Computed properties of ZrSiGe2 (Amm2)

ZrSiGe2 was built from SnSiGe2 (Pm; itself made from SiGe by substitution) by rearranging the Si and Sn atoms into a pattern of space group P-4m2, then replacing Sn by Zr.

How was it computed?
We optimised the atoms and lattice with plane-wave PBE in GPAW, keeping the symmetry. For comparison we relaxed it with the machine-learned potential PET-OMat-S and LDA (VASP).

Computing times, on virtual CPUs of a shared server
Method | k-points | One run
PBE (GPAW) | 9×9×6 | 90 s on 2 CPUs
LDA (VASP) | 9×9×6 | not given
r2SCAN+SOC (VASP) | 9×9×6 | not given
PET-OMat-S | n/a | under 1 s on 1 CPU
One run is the wall time to compute the 4-atom cell from scratch, at fixed geometry with those k-points, plus any analysis of its bands, orbitals and charges, which differs between methods.

An atom moved by 0.9 Å as the cell relaxed, so its bonds may not be those that it was built with. The cell's proportions changed by 41% as it relaxed. The density of states is a broadened average over interpolated bands, and can be 20% or more from the value at the Fermi level itself.

Where are the atoms?
{"space_group": "Amm2 (No. 38)", "abc_angstrom": [4.033, 3.639, 11.447], "angles": [90, 90, 90], "sites": [["Si", "2a", 0, 0, 0.9361], ["Zr", "2b", 0.5, 0, 0.1198], ["Ge", "2b", 0.5, 0, 0.8138], ["Ge", "2a", 0, 0, 0.5889]]}

What does the calculation predict?
Formation energy (eV/atom): PBE gives −0.089, PET-OMat-S gives −0.094, LDA gives −0.144
Volume per atom (Å³): PBE gives 21.00, PET-OMat-S gives 21.02, LDA gives 19.85
Bulk modulus (GPa): PET-OMat-S gives 84
Density of states at E_F (states/eV per atom): PBE gives 0.45, LDA gives 0.44
Shear modulus (GPa): PET-OMat-S gives 38
Debye temperature from elasticity (K): PET-OMat-S gives 327
Highest phonon at Γ (cm⁻¹): PBE gives 319, PET-OMat-S gives 328

It has no band gap in PBE, and the states at the Fermi level are mainly Zr d.

What is known of its stability?
At 0 K, PBE finds no imaginary vibration at the zone centre.